Relaxed structures: PtSe2

A second layer was laid on a sheet of PtSe2, in different stackings. The atoms and the in-plane lattice relaxed, and the threefold axis kept the layers from sliding.

A sheet of PtSe2, two layers, turned 180°, Se over Se, relaxed in PBE+D3(BJ) (GPAW):
6
Lattice="3.7036 0 0 -1.8518 3.2074 0 0 0 22.0005" pbc="T T F"
Se 0 0 6.552
Pt 1.852 1.069 7.882
Se 0 2.138 9.207
Se 0 2.138 12.793
Pt 1.852 1.069 14.119
Se 0 0 15.448
